Tetragonal SrMgSn3 from first principles

SrMgSn3 was derived from SrMgAl3 (I-4m2) by replacing Al by Sn.

Method
We optimised the atoms and lattice with plane-wave r2SCAN in our DFT code, keeping the symmetry. For comparison we relaxed it with PBEsol (our DFT code) and the machine-learned potential SevenNet-0.

Computing times, on virtual CPUs of a shared AMD EPYC server
Method | k-points | One run
r2SCAN (our DFT code) | 9×9×9 | 57 s on 1 CPU
r2SCAN (VASP) | 9×9×9 | not given
PBEsol (our DFT code) | 9×9×9 | 40 s on 1 CPU
revTPSS (VASP) | 9×9×9 | not given
HSE12 (our DFT code) | 7×7×7 | 46 s on 6 CPUs
HSE06 (our DFT code) | 7×7×7 | 44 s on 6 CPUs
SevenNet-0 | n/a | under 1 s on 1 CPU
One run is the wall time to compute the 5-atom cell from scratch, at fixed geometry with those k-points, plus any analysis of its bands, orbitals and charges, which differs between methods.

The density of states is a broadened average over interpolated bands, and can be 20% or more from the value at the Fermi level itself.

Structure
The crystal is tetragonal (I-4m2). Its primitive cell in JSON:
{"lattice_angstrom": [[-4.6236, 0.0, 0.0], [0.0, 4.6236, 0.0], [2.3118, -2.3118, -6.9729]], "species": ["Mg", "Sn", "Sn", "Sn", "Sr"], "fractional": [[0.25, 0.75, 0.5], [0.75, 0.25, 0.5], [0.6091, 0.6091, 0.2181], [0.3909, 0.3909, 0.7819], [0.0, 0.0, 0.0]]}

Properties
Property | Method and value
Formation energy (eV/atom) | r2SCAN gives −0.339, PBEsol gives −0.361, SevenNet-0 gives −0.369
Volume per atom (Å³) | r2SCAN gives 29.81, PBEsol gives 28.93, SevenNet-0 gives 30.58
Bulk modulus (GPa) | PBEsol gives 40, SevenNet-0 gives 29
Density of states at E_F (states/eV per atom) | r2SCAN gives 0.42, PBEsol gives 0.49
Shear modulus (GPa) | PBEsol gives 7, SevenNet-0 gives 4
Debye temperature from elasticity (K) | PBEsol gives 129, SevenNet-0 gives 98

It has no band gap in r2SCAN. It has none in HSE12 or HSE06 either.

Stability
At 0 K, r2SCAN finds no imaginary vibration at the zone centre, though the hybrid HSE12 in our DFT code finds almost no stiffness against one strain.